Relaxed structures: B4N3P

In B4N3P, every B atom was replaced by Al or Ga. Each began in the structure of B4N3P, and the atoms and the lattice relaxed within its symmetry.

B4N3P (P-6m2), unstable to distortion according to a learned potential, relaxed in PBE+D3(BJ):
{"group": "P-6m2", "cell": {"a": 2.724, "c": 13.214}, "sites": [["B", "1e", "2/3", "1/3", 0], ["B", "1f", "2/3", "1/3", 0.5], ["B", "2g", 0, 0, 0.2509], ["N", "1a", 0, 0, 0], ["N", "2h", "1/3", "2/3", 0.2506], ["P", "1b", 0, 0, 0.5]]}

Ga4N3P (P-6m2), unstable to distortion according to a learned potential, relaxed in PBE+D3(BJ):
{"group": "P-6m2", "cell": {"a": 3.468, "c": 11.49}, "sites": [["Ga", "1e", "2/3", "1/3", 0], ["Ga", "1f", "2/3", "1/3", 0.5], ["Ga", "2g", 0, 0, 0.222], ["N", "1a", 0, 0, 0], ["N", "2h", "1/3", "2/3", 0.2249], ["P", "1b", 0, 0, 0.5]]}
